Relaxed structures: Zr2Se

In Zr2Se, every Se atom was replaced by S or Te. Each began in the structure of Zr2Se, and the atoms and the lattice relaxed within its symmetry.

Zr2Se (P63/mmc), relaxed in optPBE-vdW (VASP):
{"group": "P6_3/mmc", "cell": {"a": 3.514, "c": 12.452}, "sites": [["Se", "2b", 0, 0, 0.25], ["Zr", "4f", "1/3", "2/3", 0.0952]]}

Zr2Se (P63/mmc), relaxed in SCAN (VASP):
{"group": "P6_3/mmc", "cell": {"a": 3.502, "c": 12.328}, "sites": [["Se", "2b", 0, 0, 0.25], ["Zr", "4f", "1/3", "2/3", 0.0962]]}

Zr2S (P63/mmc), relaxed in optPBE-vdW (VASP):
{"group": "P6_3/mmc", "cell": {"a": 3.452, "c": 11.994}, "sites": [["S", "2b", 0, 0, 0.25], ["Zr", "4f", "1/3", "2/3", 0.1019]]}

Zr2S (P63/mmc), relaxed in SCAN (VASP):
{"group": "P6_3/mmc", "cell": {"a": 3.441, "c": 11.905}, "sites": [["S", "2b", 0, 0, 0.25], ["Zr", "4f", "1/3", "2/3", 0.1028]]}

Zr2Te (P63/mmc), relaxed in LDA (GPAW):
{"group": "P6_3/mmc", "cell": {"a": 3.516, "c": 12.839}, "sites": [["Te", "2b", 0, 0, 0.25], ["Zr", "4f", "1/3", "2/3", 0.0895]]}

Zr2Te (P63/mmc), relaxed in optPBE-vdW (VASP):
{"group": "P6_3/mmc", "cell": {"a": 3.618, "c": 13.129}, "sites": [["Te", "2b", 0, 0, 0.25], ["Zr", "4f", "1/3", "2/3", 0.0886]]}

Zr2Te (P63/mmc), relaxed in SCAN (VASP):
{"group": "P6_3/mmc", "cell": {"a": 3.596, "c": 12.998}, "sites": [["Te", "2b", 0, 0, 0.25], ["Zr", "4f", "1/3", "2/3", 0.0899]]}

Zr2Te (P63/mmc), held on the lattice of Zr2Se, relaxed in r2SCAN (our DFT code):
{"group": "P6_3/mmc", "cell": {"a": 3.51, "c": 12.334}, "sites": [["Te", "2b", 0, 0, 0.25], ["Zr", "4f", "1/3", "2/3", 0.0895]]}

Zr2Te (P63/mmc), held on the lattice of Zr2Se, relaxed in PBEsol (our DFT code):
{"group": "P6_3/mmc", "cell": {"a": 3.456, "c": 12.264}, "sites": [["Te", "2b", 0, 0, 0.25], ["Zr", "4f", "1/3", "2/3", 0.0891]]}

Zr2Te (P63/mmc), held on the lattice of Zr2Se, relaxed in LDA (GPAW):
{"group": "P6_3/mmc", "cell": {"a": 3.427, "c": 12.157}, "sites": [["Te", "2b", 0, 0, 0.25], ["Zr", "4f", "1/3", "2/3", 0.089]]}

Zr2Te (P63/mmc), held on the lattice of Zr2Se, relaxed in optPBE-vdW (VASP):
{"group": "P6_3/mmc", "cell": {"a": 3.514, "c": 12.453}, "sites": [["Te", "2b", 0, 0, 0.25], ["Zr", "4f", "1/3", "2/3", 0.0886]]}

Zr2Te (P63/mmc), held on the lattice of Zr2Se, relaxed in SCAN (VASP):
{"group": "P6_3/mmc", "cell": {"a": 3.502, "c": 12.327}, "sites": [["Te", "2b", 0, 0, 0.25], ["Zr", "4f", "1/3", "2/3", 0.0897]]}

Zr2Te (P63/mmc), held on the lattice of Zr2Se, relaxed in HSE06 (our DFT code):
{"group": "P6_3/mmc", "cell": {"a": 3.49, "c": 12.282}, "sites": [["Te", "2b", 0, 0, 0.25], ["Zr", "4f", "1/3", "2/3", 0.0898]]}
